Relaxed structures: ZrFeCo4

In ZrFeCo4, one Fe atom in 4 was replaced by Al, Zn or Pt. All runs used one cell of 24 atoms, in which the atoms and the lattice relaxed.

ZrFeCo4 (F-43m), spin-polarized, relaxed in r2SCAN+rVV10:
{"group": "F-43m", "cell": {"a": 6.715}, "sites": [["Co", "16e", 0.1246, 0.1246, 0.6246], ["Fe", "4c", 0.25, 0.25, 0.25], ["Zr", "4a", 0, 0, 0]]}

Al substituting for Fe in ZrFeCo4 (F-43m), 1 in 4, spin-polarized, relaxed in r2SCAN:
{"group": "P-43m", "cell": {"a": 6.753}, "sites": [["Al", "1a", 0, 0, 0], ["Co", "4e", 0.3754, 0.3754, 0.3754], ["Co", "12i", 0.1254, 0.1254, 0.3743], ["Fe", "3c", 0, 0.5, 0.5], ["Zr", "4e", 0.2523, 0.2523, 0.7477]]}

Al substituting for Fe in ZrFeCo4 (F-43m), 1 in 4, spin-polarized, relaxed in PBEsol:
{"group": "P-43m", "cell": {"a": 6.653}, "sites": [["Al", "1a", 0, 0, 0], ["Co", "4e", 0.3743, 0.3743, 0.3743], ["Co", "12i", 0.126, 0.126, 0.3741], ["Fe", "3c", 0, 0.5, 0.5], ["Zr", "4e", 0.2536, 0.2536, 0.7464]]}

Al substituting for Fe in ZrFeCo4 (F-43m), 1 in 4, spin-polarized, relaxed in r2SCAN+rVV10:
{"group": "P-43m", "cell": {"a": 6.731}, "sites": [["Al", "1a", 0, 0, 0], ["Co", "4e", 0.3753, 0.3753, 0.3753], ["Co", "12i", 0.1255, 0.1255, 0.3744], ["Fe", "3c", 0, 0.5, 0.5], ["Zr", "4e", 0.2524, 0.2524, 0.7476]]}

Zn substituting for Fe in ZrFeCo4 (F-43m), 1 in 4, spin-polarized, relaxed in r2SCAN:
{"group": "P-43m", "cell": {"a": 6.747}, "sites": [["Co", "4e", 0.3753, 0.3753, 0.3753], ["Co", "12i", 0.1257, 0.1257, 0.3749], ["Fe", "3c", 0, 0.5, 0.5], ["Zn", "1a", 0, 0, 0], ["Zr", "4e", 0.2499, 0.2499, 0.7501]]}

Zn substituting for Fe in ZrFeCo4 (F-43m), 1 in 4, spin-polarized, relaxed in PBEsol:
{"group": "P-43m", "cell": {"a": 6.654}, "sites": [["Co", "4e", 0.3748, 0.3748, 0.3748], ["Co", "12i", 0.1268, 0.1268, 0.3753], ["Fe", "3c", 0, 0.5, 0.5], ["Zn", "1a", 0, 0, 0], ["Zr", "4e", 0.251, 0.251, 0.749]]}

Zn substituting for Fe in ZrFeCo4 (F-43m), 1 in 4, spin-polarized, relaxed in r2SCAN+rVV10:
{"group": "P-43m", "cell": {"a": 6.724}, "sites": [["Co", "4e", 0.3753, 0.3753, 0.3753], ["Co", "12i", 0.1257, 0.1257, 0.3749], ["Fe", "3c", 0, 0.5, 0.5], ["Zn", "1a", 0, 0, 0], ["Zr", "4e", 0.2499, 0.2499, 0.7501]]}

Pt substituting for Fe in ZrFeCo4 (F-43m), 1 in 4, spin-polarized, relaxed in r2SCAN:
{"group": "P-43m", "cell": {"a": 6.755}, "sites": [["Co", "4e", 0.375, 0.375, 0.375], ["Co", "12i", 0.1261, 0.1261, 0.3763], ["Fe", "3c", 0, 0.5, 0.5], ["Pt", "1a", 0, 0, 0], ["Zr", "4e", 0.2464, 0.2464, 0.7536]]}

Pt substituting for Fe in ZrFeCo4 (F-43m), 1 in 4, spin-polarized, relaxed in PBEsol:
{"group": "P-43m", "cell": {"a": 6.668}, "sites": [["Co", "4e", 0.3751, 0.3751, 0.3751], ["Co", "12i", 0.1272, 0.1272, 0.3764], ["Fe", "3c", 0, 0.5, 0.5], ["Pt", "1a", 0, 0, 0], ["Zr", "4e", 0.2484, 0.2484, 0.7516]]}

Pt substituting for Fe in ZrFeCo4 (F-43m), 1 in 4, spin-polarized, relaxed in r2SCAN+rVV10:
{"group": "P-43m", "cell": {"a": 6.732}, "sites": [["Co", "4e", 0.375, 0.375, 0.375], ["Co", "12i", 0.1262, 0.1262, 0.3763], ["Fe", "3c", 0, 0.5, 0.5], ["Pt", "1a", 0, 0, 0], ["Zr", "4e", 0.2466, 0.2466, 0.7534]]}
